Relaxed structures: Sn3Si3N8

In Sn3Si3N8, one Si atom in 6 (site 1 of 3) was replaced by B or Al. All runs used one cell of 28 atoms, in which the atoms and the lattice relaxed.

B substituting for Si (site 1 of 3) in Sn3Si3N8 (Pm), 1 in 6, spin-polarized, relaxed in r2SCAN (VASP):
28
Lattice="0 -6.2143 0 -3.9548 0 -7.0857 8.1401 3.1071 -0.1324" pbc="T T T"
N 1.848 -3.119 -7.166
N 1.848 0.011 -7.166
N -1.063 -4.661 -6.986
Sn 1.42 -1.554 -6.023
Sn 1.253 1.554 -6.043
B -1.562 -4.661 -5.477
Si -1.588 -1.554 -5.464
N -2.33 -3.171 -5.211
N -2.33 0.064 -5.211
N 2.785 1.554 -4.665
N -0.256 -4.661 -4.631
N -0.078 -1.554 -4.627
N 2.808 -1.554 -4.567
Sn 4.01 -3.111 -4.417
Sn 4.01 0.004 -4.417
Si 0.086 -4.661 -2.897
Si 0.147 -1.554 -2.902
N 0.895 -3.124 -2.421
N 4.298 -3.139 -2.397
N 0.895 0.017 -2.421
N 4.298 0.032 -2.397
N 6.67 -1.554 -2.251
N 6.699 1.554 -2.29
Si 5.905 -3.113 -1.78
Si 5.905 0.006 -1.78
Sn 2.616 -3.143 -1.242
Sn 2.616 0.036 -1.242
N 2.834 -1.554 -0.049

B substituting for Si (site 1 of 3) in Sn3Si3N8 (Pm), 1 in 6, spin-polarized, relaxed in PBEsol (Quantum ESPRESSO):
28
Lattice="0 -6.2138 0 -3.947 0 -7.0823 8.125 3.1069 -0.1329" pbc="T T T"
N 1.879 -3.123 -7.161
N 1.879 0.016 -7.161
N -1.098 -1.553 -7.123
N -1.059 -4.66 -6.975
Sn 1.402 -1.553 -6.038
Sn 1.233 1.553 -6.049
B -1.569 -4.66 -5.465
Si -1.602 -1.553 -5.452
N -2.339 -3.182 -5.212
N -2.339 0.075 -5.212
N -0.261 -4.66 -4.637
N -0.082 -1.553 -4.628
N 2.744 1.553 -4.63
N 2.759 -1.553 -4.532
Sn 3.982 -3.109 -4.417
Sn 3.982 0.002 -4.417
Si 0.105 -4.66 -2.916
Si 0.171 -1.553 -2.907
N 0.906 -3.124 -2.417
N 4.292 -3.139 -2.397
N 0.906 0.017 -2.417
N 4.292 0.032 -2.397
N 6.669 -1.553 -2.26
N 6.696 1.553 -2.303
Si 5.909 -3.114 -1.789
Si 5.909 0.007 -1.789
Sn 2.616 -3.144 -1.239
Sn 2.616 0.037 -1.239

Al substituting for Si (site 1 of 3) in Sn3Si3N8 (Pm), 1 in 6, spin-polarized, relaxed in r2SCAN (VASP):
28
Lattice="0 -6.3051 0 -3.9583 0 -7.056 8.2585 3.1525 -0.1944" pbc="T T T"
N 1.913 -3.155 -7.15
N -0.976 -1.576 -7.115
N 1.913 0.003 -7.15
Sn 1.363 -1.576 -6.037
Sn 1.341 1.576 -6.035
Al -1.658 -4.729 -5.47
Si -1.644 -1.576 -5.473
N -2.48 -3.068 -5.254
N -2.48 -0.085 -5.254
N -0.121 -1.576 -4.592
N 2.857 -1.576 -4.636
N 2.8 1.576 -4.576
N -0.066 -4.729 -4.547
Sn 4.028 -3.173 -4.475
Sn 4.028 0.02 -4.475
Si 0.158 -1.576 -2.858
Si 0.188 -4.729 -2.844
N 4.451 -3.118 -2.473
N 4.451 -0.035 -2.473
N 0.943 -3.138 -2.374
N 0.943 -0.015 -2.374
N 6.859 -1.576 -2.262
N 6.833 1.576 -2.277
Si 6.05 -3.147 -1.798
Si 6.05 -0.005 -1.798
Sn 2.742 -3.149 -1.331
Sn 2.742 -0.004 -1.331
N 3.016 -4.729 -0.13

Al substituting for Si (site 1 of 3) in Sn3Si3N8 (Pm), 1 in 6, spin-polarized, relaxed in PBEsol (Quantum ESPRESSO) (doubtful):
28
Lattice="0 -6.3083 0 -3.9345 0 -7.033 8.2465 3.1542 -0.215" pbc="T T T"
N 1.957 -3.157 -7.131
N -0.931 -1.577 -7.094
N 1.957 0.003 -7.131
Sn 1.346 -1.577 -6.04
Sn 1.325 1.577 -6.038
Al -1.663 -4.731 -5.456
Si -1.65 -1.577 -5.461
N -2.5 -3.069 -5.266
N -2.5 -0.085 -5.266
N -0.124 -1.577 -4.581
N 2.819 -1.577 -4.594
N -0.067 -4.731 -4.542
Sn 4.008 -3.175 -4.483
Sn 4.008 0.021 -4.483
N 2.763 1.577 -4.534
Si 0.187 -1.577 -2.854
Si 0.218 -4.731 -2.847
N 4.464 -3.118 -2.486
N 4.464 -0.036 -2.486
N 0.966 -3.139 -2.367
N 0.966 -0.015 -2.367
N 6.876 -1.577 -2.272
N 6.849 1.577 -2.284
Si 6.064 -3.149 -1.813
Si 6.064 -0.006 -1.813
Sn 2.766 -3.15 -1.343
Sn 2.766 -0.004 -1.343
N 3.039 -4.731 -0.131
